Relaxed structures: MgLa3Ag4

One point defect at a time was put into MgLa3Ag4: Ag vacancy (13-fold site); Mg-on-La antisite (12-fold site). The perfect cell has 32 atoms. Its lattice was held, and the atoms relaxed.

MgLa3Ag4 (P4/mmm), relaxed in r2SCAN:
{"group": "P4/mmm", "cell": {"a": 3.658, "c": 15.162}, "sites": [["Ag", "2h", 0.5, 0.5, 0.1323], ["Ag", "2h", 0.5, 0.5, 0.4035], ["La", "1a", 0, 0, 0], ["La", "2g", 0, 0, 0.2666], ["Mg", "1b", 0, 0, 0.5]]}

MgLa3Ag4 (P4/mmm), relaxed in PBEsol:
{"group": "P4/mmm", "cell": {"a": 3.554, "c": 15.272}, "sites": [["Ag", "2h", 0.5, 0.5, 0.1324], ["Ag", "2h", 0.5, 0.5, 0.4037], ["La", "1a", 0, 0, 0], ["La", "2g", 0, 0, 0.2667], ["Mg", "1b", 0, 0, 0.5]]}

A neutral Ag vacancy (13-fold site) in MgLa3Ag4 (P4/mmm), 32-atom cell, relaxed in r2SCAN:
{"group": "I4mm", "cell": {"a": 7.316, "c": 30.324}, "sites": [["Ag", "2a", 0, 0, 0.0514], ["Ag", "2a", 0, 0, 0.1794], ["Ag", "2a", 0, 0, 0.3216], ["Ag", "2a", 0, 0, 0.544], ["Ag", "2a", 0, 0, 0.6869], ["Ag", "2a", 0, 0, 0.8139], ["Ag", "2a", 0, 0, 0.9538], ["Ag", "4b", 0, 0.5, 0.0476], ["Ag", "4b", 0, 0.5, 0.1838], ["Ag", "4b", 0, 0.5, 0.3161], ["Ag", "4b", 0, 0.5, 0.4518], ["La", "8c", 0.2437, 0.2437, 0.883], ["La", "8c", 0.2443, 0.2443, 0.6164], ["La", "8c", 0.2445, 0.2445, 0.25], ["Mg", "8c", 0.2473, 0.2473, 0.0002]]}

A neutral Ag vacancy (13-fold site) in MgLa3Ag4 (P4/mmm), 32-atom cell, relaxed in PBEsol:
{"group": "I4mm", "cell": {"a": 7.107, "c": 30.544}, "sites": [["Ag", "2a", 0, 0, 0.0502], ["Ag", "2a", 0, 0, 0.1801], ["Ag", "2a", 0, 0, 0.321], ["Ag", "2a", 0, 0, 0.546], ["Ag", "2a", 0, 0, 0.6868], ["Ag", "2a", 0, 0, 0.8138], ["Ag", "2a", 0, 0, 0.9542], ["Ag", "4b", 0, 0.5, 0.0474], ["Ag", "4b", 0, 0.5, 0.1838], ["Ag", "4b", 0, 0.5, 0.3163], ["Ag", "4b", 0, 0.5, 0.4518], ["La", "8c", 0.2429, 0.2429, 0.8831], ["La", "8c", 0.2433, 0.2433, 0.2501], ["La", "8c", 0.2443, 0.2443, 0.6165], ["Mg", "8c", 0.2483, 0.2483, 0.4997]]}

A neutral Mg-on-La antisite (12-fold site) in MgLa3Ag4 (P4/mmm), 32-atom cell, relaxed in r2SCAN:
{"group": "I4/mmm", "cell": {"a": 7.316, "c": 30.324}, "sites": [["Ag", "16m", 0.229, 0.229, 0.0622], ["Ag", "16m", 0.2453, 0.2453, 0.2991], ["La", "2b", 0, 0, 0.5], ["La", "4c", 0, 0.5, 0], ["La", "4e", 0, 0, 0.1331], ["La", "4e", 0, 0, 0.3739], ["La", "8g", 0, 0.5, 0.1329], ["Mg", "2a", 0, 0, 0], ["Mg", "4d", 0, 0.5, 0.25], ["Mg", "4e", 0, 0, 0.2508]]}

A neutral Mg-on-La antisite (12-fold site) in MgLa3Ag4 (P4/mmm), 32-atom cell, relaxed in PBEsol:
{"group": "I4/mmm", "cell": {"a": 7.107, "c": 30.544}, "sites": [["Ag", "16m", 0.2261, 0.2261, 0.0624], ["Ag", "16m", 0.2429, 0.2429, 0.2992], ["La", "2b", 0, 0, 0.5], ["La", "4c", 0, 0.5, 0], ["La", "4e", 0, 0, 0.1345], ["La", "4e", 0, 0, 0.3741], ["La", "8g", 0, 0.5, 0.1324], ["Mg", "2a", 0, 0, 0], ["Mg", "4d", 0, 0.5, 0.25], ["Mg", "4e", 0, 0, 0.2497]]}
